Relaxed structures: LaMo2Si2C

In LaMo2Si2C, a fraction x of the La atoms was replaced by Pr. Every composition used one cell of 12 atoms with 2 of these sites, and the atoms and the lattice relaxed.

LaPrMo4Si4C2 (I4/mmm), relaxed in PBEsol (VASP):
{"group": "I4/mmm", "cell": {"a": 5.941, "c": 10.825}, "sites": [["C", "4e", 0, 0, 0.2492], ["La", "2b", 0, 0, 0.5], ["Mo", "8f", 0.25, 0.25, 0.25], ["Pr", "2a", 0, 0, 0], ["Si", "8g", 0, 0.5, 0.1119]]}

PrMo2Si2C (P4/mmm), relaxed in r2SCAN (VASP):
{"group": "P4/mmm", "cell": {"a": 4.225, "c": 5.444}, "sites": [["C", "1b", 0, 0, 0.5], ["Mo", "2e", 0, 0.5, 0.5], ["Pr", "1a", 0, 0, 0], ["Si", "2h", 0.5, 0.5, 0.2226]]}

PrMo2Si2C (P4/mmm), relaxed in PBEsol (VASP):
{"group": "P4/mmm", "cell": {"a": 4.195, "c": 5.397}, "sites": [["C", "1b", 0, 0, 0.5], ["Mo", "2e", 0, 0.5, 0.5], ["Pr", "1a", 0, 0, 0], ["Si", "2h", 0.5, 0.5, 0.223]]}
